Relaxed structures: Cr3Si

In Cr3Si, every Si atom was replaced by Ga, Ge or Pb. Each began in the structure of Cr3Si, and the atoms and the lattice relaxed within its symmetry.

Cr3Si (Pm-3n), relaxed in LDA (CP2K):
{"group": "Pm-3n", "cell": {"a": 4.421}, "sites": [["Cr", "6c", 0, 0.5, 0.25], ["Si", "2a", 0, 0, 0]]}

Cr3Pb (Pm-3n), relaxed in r2SCAN (our DFT code) (doubtful):
{"group": "Pm-3n", "cell": {"a": 4.829}, "sites": [["Cr", "6c", 0, 0.5, 0.25], ["Pb", "2a", 0, 0, 0]]}

Cr3Pb (Pm-3n), relaxed in LDA (CP2K) (doubtful):
{"group": "Pm-3n", "cell": {"a": 4.741}, "sites": [["Cr", "6c", 0, 0.5, 0.25], ["Pb", "2a", 0, 0, 0]]}
